Crystal record: Ba2MgCdAs4 (I-4m2)

This crystal was derived from Ba2MgZnAs4 (I-4m2) by replacing Zn by Cd.

Method
r2SCAN: meta-GGA DFT (VASP), gave the structure
HSE06: hybrid DFT (VASP), at the r2SCAN geometry
PBEsol: plane-wave DFT (Quantum ESPRESSO), relaxed for itself
PET-MAD-S 1.6: machine-learned potential, relaxed for itself

Computing times, on virtual CPUs of a shared Intel Xeon server
Method | k-points | One run
r2SCAN (VASP) | 7×7×7 | not given
PBEsol (Quantum ESPRESSO) | 7×7×7 | 2.7 min on 8 CPUs
LAK (VASP) | 7×7×7 | not given
mBEEF (VASP) | 7×7×7 | not given
TPSSh (VASP) | 4×4×4 | not given
HSE06 (VASP) | 4×4×4 | not given
PET-MAD-S 1.6 | n/a | under 1 s on 1 CPU
One run is the wall time to compute the 8-atom cell from scratch, at fixed geometry with those k-points, plus any analysis of its bands, orbitals and charges, which differs between methods. Semilocal runs correct the energies, forces and stresses of HSE06 (VASP) for a coarse k-mesh, and a single run's time leaves them out.

A machine-learned potential finds that this structure, once disturbed, distorts and gains at least 65 meV per atom. The HSE06 k-mesh is coarse, which can put its gap about 0.1 eV off.

Structure
data_Ba2MgCdAs4
_symmetry_space_group_name_H-M 'I-4m2'
_symmetry_Int_Tables_number 119
_cell_length_a 4.255
_cell_length_b 4.255
_cell_length_c 23.95
_cell_angle_alpha 90
_cell_angle_beta 90
_cell_angle_gamma 90
loop_
_atom_site_label
_atom_site_fract_x
_atom_site_fract_y
_atom_site_fract_z
Mg1 0 0.5 0.25
Cd1 0.5 0 0.25
As1 0 0 0.32
As2 0.5 0 0.0002
Ba1 0 0 0.1091

Properties
Method | Band gap (eV) | Formation energy (eV/atom) | Volume per atom (Å³)
r2SCAN | 0.00 | −0.885 | 27.10
HSE06 | 0.26 | n/a | n/a
PBEsol | 0.00 | −0.736 | 26.09
PET-MAD-S 1.6 | n/a | −0.910 | 27.03

It has no band gap in r2SCAN.

Stability
At 0 K, PET-MAD-S 1.6 finds it unstable, with imaginary vibration at the zone centre (down to 227i cm⁻¹).